Relaxed structures: NbAl

In NbAl, every Al atom was replaced by Cu or In. Each began in the structure of NbAl, and the atoms and the lattice relaxed within its symmetry.

NbIn (I41/amd), unstable to distortion according to a learned potential, relaxed in PBEsol:
{"group": "I4_1/amd", "origin": 2, "cell": {"a": 4.126, "c": 8.977}, "sites": [["In", "4a", 0, 0.25, 0.875], ["Nb", "4b", 0, 0.25, 0.375]]}

NbIn (I41/amd), held on the lattice of NbAl, relaxed in PBEsol:
{"group": "I4_1/amd", "origin": 2, "cell": {"a": 3.909, "c": 8.641}, "sites": [["In", "4a", 0, 0.25, 0.875], ["Nb", "4b", 0, 0.25, 0.375]]}
